Relaxed structures: Hf3Zr2Nb2N7

The amount of Bi in Hf3Zr2Nb2N7 was varied, by putting it in place of one Nb atom (site 2 of 2) in cells of 42 and 28 atoms. In each cell the atoms and the lattice relaxed.

Hf3Zr2Nb2N7 (R3m), relaxed in r2SCAN:
{"group": "R3m", "cell": {"a": 3.19, "c": 54.769}, "sites": [["Hf", "3a", 0, 0, 0.1426], ["Hf", "3a", 0, 0, 0.5731], ["Hf", "3a", 0, 0, 0.9999], ["N", "3a", 0, 0, 0.07], ["N", "3a", 0, 0, 0.2167], ["N", "3a", 0, 0, 0.356], ["N", "3a", 0, 0, 0.4988], ["N", "3a", 0, 0, 0.644], ["N", "3a", 0, 0, 0.7855], ["N", "3a", 0, 0, 0.929], ["Nb", "3a", 0, 0, 0.2864], ["Nb", "3a", 0, 0, 0.7138], ["Zr", "3a", 0, 0, 0.4269], ["Zr", "3a", 0, 0, 0.8575]]}

Bi substituting for Nb (site 2 of 2) in Hf3Zr2Nb2N7 (R3m), 16.7% Bi, relaxed in r2SCAN:
42
Lattice="4.7959 -2.7689 -0.0152 4.8036 2.7822 -0.0076 -1.6424 0.9482 18.6475" pbc="T T T"
N 4.859 -0.981 1.007
N 1.683 -0.944 1.014
N 3.173 1.872 1.068
Nb 3.263 -1.714 2.615
Nb 1.52 0.804 2.622
Bi 4.798 0.934 2.61
N 3.101 0.03 4.21
N 6.419 -0.002 4.153
N -0.072 0.073 4.218
Hf 4.752 -0.891 5.374
Hf 3.156 1.882 5.398
Hf 6.355 1.886 5.374
N 3.152 -1.816 6.636
N 1.552 0.951 6.643
N 4.76 0.956 6.658
Zr -0.035 0.03 8.067
Zr 3.156 0.02 8.06
Zr 6.358 0.033 8.051
N 4.764 -0.895 9.444
N 6.364 1.877 9.444
N 3.167 1.875 9.451
Hf 3.166 -1.823 10.689
Hf 1.565 0.943 10.697
Hf 4.771 0.949 10.682
N 3.17 0.022 11.992
N 6.373 0.024 11.988
N 4.773 2.799 11.992
Zr 1.572 -0.907 13.383
Zr 4.771 -0.903 13.376
Zr 3.182 1.866 13.378
N 7.98 0.914 14.639
N 4.75 0.961 14.65
N 1.61 0.957 14.654
Nb 0.023 0.035 15.916
Nb 3.181 -0.033 15.909
Nb 6.345 0.041 15.888
N 4.791 -0.92 17.248
N 3.182 1.866 17.203
N 1.596 -0.916 17.256
Hf -1.608 0.93 18.505
Hf 1.591 0.932 18.498
Hf 4.796 0.935 18.462

Bi substituting for Nb (site 2 of 2) in Hf3Zr2Nb2N7 (R3m), 16.7% Bi, relaxed in PBEsol:
42
Lattice="4.7771 -2.758 0.0011 4.7791 2.7616 0.0006 -1.589 0.9174 18.374" pbc="T T T"
N 4.78 -0.961 1.104
N 1.631 -0.9 1.104
N 3.146 1.864 1.109
Nb 3.19 -1.831 2.585
Nb 1.589 0.912 2.584
Bi 4.78 0.921 2.581
N -0.001 0.046 4.057
N 3.145 -0.021 4.058
N 6.415 -0.023 4.055
Hf 4.78 -0.918 5.297
Hf 3.189 1.84 5.298
Hf 6.372 1.84 5.297
N 3.185 -1.839 6.534
N 1.593 0.92 6.533
N 4.781 0.921 6.565
Zr 0.001 0.007 7.922
Zr 3.18 -0.003 7.923
Zr 6.378 -0.001 7.924
N 4.779 -0.916 9.289
N 3.19 1.839 9.288
N 6.37 1.84 9.289
Hf 3.187 -1.839 10.547
Hf 1.595 0.918 10.546
Hf 4.781 0.92 10.54
N 0.002 0.001 11.835
N 3.185 -0.001 11.836
N 6.374 0.001 11.837
Zr 1.593 -0.92 13.192
Zr 4.779 -0.919 13.193
Zr 3.188 1.84 13.189
N 1.616 0.931 14.478
N 4.76 0.932 14.479
N 7.967 0.898 14.479
Nb 0.029 0.013 15.72
Nb 3.189 -0.03 15.721
Nb 6.349 0.015 15.718
N 1.598 -0.92 17.023
N 4.781 -0.922 17.024
N 3.187 1.84 16.975
Hf 3.187 -1.84 18.243
Hf 1.595 0.919 18.243
Hf 4.783 0.919 18.238

Bi substituting for Nb (site 2 of 2) in Hf3Zr2Nb2N7 (R3m), 25% Bi, relaxed in r2SCAN:
28
Lattice="-3.2114 0 0 1.6057 -2.7811 0 0 1.8541 38.1816" pbc="T T T"
N -1.606 -0.927 0.272
Bi 0 -1.854 2.704
N 0 0 5.11
Hf -1.606 -0.927 6.075
N 0 -1.854 7.493
Zr 0 0 8.848
N -1.606 -0.927 10.204
Hf 0 -1.854 11.457
N 0 0 12.762
Zr -1.606 -0.927 14.145
N 0 -1.854 15.417
Nb 0 0 16.654
N -1.606 -0.927 17.985
Hf -1.606 0.927 19.236
N 0 0 20.46
Nb -1.606 -0.927 21.775
N -1.606 0.927 23.083
Hf 0 0 24.311
N -1.606 -0.927 25.576
Zr -1.606 0.927 26.984
N 0 0 28.36
Hf -1.606 -0.927 29.6
N -1.606 0.927 30.903
Zr 0 0 32.301
N -1.606 -0.927 33.563
Nb -1.606 0.927 34.78
N 0 0 36.082
Hf -1.606 -0.927 37.493

Bi substituting for Nb (site 2 of 2) in Hf3Zr2Nb2N7 (R3m), 25% Bi, relaxed in PBEsol:
28
Lattice="-3.1865 0 0 1.5933 -2.7596 0 0 1.8397 37.7603" pbc="T T T"
N -1.593 -0.92 0.382
Bi 0 -1.84 2.676
N 0 0 4.934
Hf -1.593 -0.92 5.955
N 0 -1.84 7.325
Zr 0 0 8.677
N -1.593 -0.92 10.027
Hf 0 -1.84 11.287
N 0 0 12.581
Zr -1.593 -0.92 13.941
N 0 -1.84 15.23
Nb 0 0 16.458
N -1.593 -0.92 17.753
Hf -1.593 0.92 19.008
N 0 0 20.252
Nb -1.593 -0.92 21.536
N -1.593 0.92 22.814
Hf 0 0 24.061
N -1.593 -0.92 25.325
Zr -1.593 0.92 26.701
N 0 0 28.06
Hf -1.593 -0.92 29.321
N -1.593 0.92 30.615
Zr 0 0 31.977
N -1.593 -0.92 33.258
Nb -1.593 0.92 34.48
N 0 0 35.763
Hf -1.593 -0.92 37.131
